Relaxed structures: CuPN2

Superlattices of CuPN2 and AgPN2 were built with (001) interfaces. Each has n planes of Cu and then n of Ag, and n was varied. Each stands free: its atoms and lattice relaxed, so the two kinds of layer share one in-plane lattice. The two pure crystals are given unstrained, in the same structure.

CuPN2 (I-42d), relaxed in HSE06 (VASP):
{"group": "I-42d", "cell": {"a": 4.483, "c": 7.619}, "sites": [["Cu", "4a", 0, 0, 0], ["N", "8d", 0.1604, 0.75, 0.625], ["P", "4b", 0, 0, 0.5]]}

CuAgP2N4 (I-4), 1 + 1 superlattice, relaxed in HSE06 (VASP):
{"group": "I-4", "cell": {"a": 4.686, "c": 7.517}, "sites": [["Ag", "2d", 0, 0.5, 0.75], ["Cu", "2a", 0, 0, 0], ["N", "8g", 0.1384, 0.7436, 0.3794], ["P", "2b", 0, 0, 0.5], ["P", "2c", 0, 0.5, 0.25]]}

CuAgP2N4 (I-4), 1 + 1 superlattice, relaxed in PBEsol (VASP):
{"group": "I-4", "cell": {"a": 4.624, "c": 7.645}, "sites": [["Ag", "2d", 0, 0.5, 0.75], ["Cu", "2a", 0, 0, 0], ["N", "8g", 0.1489, 0.7415, 0.3806], ["P", "2b", 0, 0, 0.5], ["P", "2c", 0, 0.5, 0.25]]}

CuAgP2N4 (I-4), 1 + 1 superlattice, relaxed in r2SCAN (VASP):
{"group": "I-4", "cell": {"a": 4.68, "c": 7.545}, "sites": [["Ag", "2d", 0, 0.5, 0.75], ["Cu", "2a", 0, 0, 0], ["N", "8g", 0.1405, 0.7426, 0.3801], ["P", "2b", 0, 0, 0.5], ["P", "2c", 0, 0.5, 0.25]]}

CuAgP2N4 (I-4), 1 + 1 superlattice, relaxed in LDA (GPAW):
{"group": "I-4", "cell": {"a": 4.573, "c": 7.652}, "sites": [["Ag", "2d", 0, 0.5, 0.75], ["Cu", "2a", 0, 0, 0], ["N", "8g", 0.1524, 0.7411, 0.3808], ["P", "2b", 0, 0, 0.5], ["P", "2c", 0, 0.5, 0.25]]}

CuAgP2N4 (P2221), 2 + 2 superlattice, relaxed in PBEsol (VASP):
{"group": "P222_1", "cell": {"a": 4.624, "b": 7.638, "c": 4.627}, "sites": [["Ag", "2d", 0.5, 0.3731, 0.25], ["Cu", "2c", 0, 0.1209, 0.25], ["N", "2a", 0.3394, 0, 0.5], ["N", "2b", 0.136, 0.5, 0.5], ["N", "4e", 0.2433, 0.2415, 0.899], ["P", "2c", 0, 0.3717, 0.75], ["P", "2d", 0.5, 0.1217, 0.75]]}

CuAgP2N4 (P2221), 2 + 2 superlattice, relaxed in r2SCAN (VASP):
{"group": "P222_1", "cell": {"a": 4.68, "b": 7.54, "c": 4.683}, "sites": [["Ag", "2d", 0.5, 0.3728, 0.25], ["Cu", "2c", 0, 0.1184, 0.25], ["N", "2a", 0.3482, 0, 0.5], ["N", "2b", 0.1284, 0.5, 0.5], ["N", "4e", 0.2442, 0.2422, 0.8905], ["P", "2c", 0, 0.372, 0.75], ["P", "2d", 0.5, 0.1222, 0.75]]}

AgPN2 (I-42d), relaxed in HSE06 (VASP):
{"group": "I-42d", "cell": {"a": 4.853, "c": 7.436}, "sites": [["Ag", "4a", 0, 0, 0], ["N", "8d", 0.1201, 0.75, 0.625], ["P", "4b", 0, 0, 0.5]]}
